Relaxed structures: NbAs2

In NbAs2, every As atom was replaced by P or Sb. Each began in the structure of NbAs2, and the atoms and the lattice relaxed within its symmetry.

NbAs2 (C2/m), relaxed in PBEsol (VASP):
{"group": "C2/m", "cell": {"a": 9.337, "b": 3.362, "c": 7.773, "beta": 119.39}, "sites": [["As", "4i", 0.0948, 0.5, 0.8916], ["As", "4i", 0.1414, 0, 0.5283], ["Nb", "4i", 0.1568, 0, 0.1955]]}

NbP2 (C2/m), relaxed in PBEsol (VASP):
{"group": "C2/m", "cell": {"a": 8.817, "b": 3.239, "c": 7.491, "beta": 118.95}, "sites": [["Nb", "4i", 0.1593, 0, 0.2], ["P", "4i", 0.0972, 0.5, 0.8986], ["P", "4i", 0.1343, 0, 0.5259]]}

NbP2 (C2/m), relaxed in PBE (GPAW):
{"group": "C2/m", "cell": {"a": 8.889, "b": 3.281, "c": 7.564, "beta": 118.97}, "sites": [["Nb", "4i", 0.1595, 0, 0.2002], ["P", "4i", 0.097, 0.5, 0.8998], ["P", "4i", 0.1342, 0, 0.526]]}

NbSb2 (C2/m), relaxed in PBEsol (VASP):
{"group": "C2/m", "cell": {"a": 10.23, "b": 3.614, "c": 8.307, "beta": 120.04}, "sites": [["Nb", "4i", 0.1514, 0, 0.1897], ["Sb", "4i", 0.0949, 0.5, 0.8867], ["Sb", "4i", 0.1486, 0, 0.5356]]}

NbP2 (C2/m), held on the lattice of NbAs2, relaxed in PBEsol (VASP):
{"group": "C2/m", "cell": {"a": 9.334, "b": 3.364, "c": 7.773, "beta": 119.4}, "sites": [["Nb", "4i", 0.1595, 0, 0.2006], ["P", "4i", 0.0952, 0.5, 0.9038], ["P", "4i", 0.1339, 0, 0.5271]]}

NbP2 (C2/m), held on the lattice of NbAs2, relaxed in PBE (GPAW):
{"group": "C2/m", "cell": {"a": 9.431, "b": 3.409, "c": 7.864, "beta": 119.41}, "sites": [["Nb", "4i", 0.1595, 0, 0.2008], ["P", "4i", 0.0946, 0.5, 0.9053], ["P", "4i", 0.1338, 0, 0.5274]]}
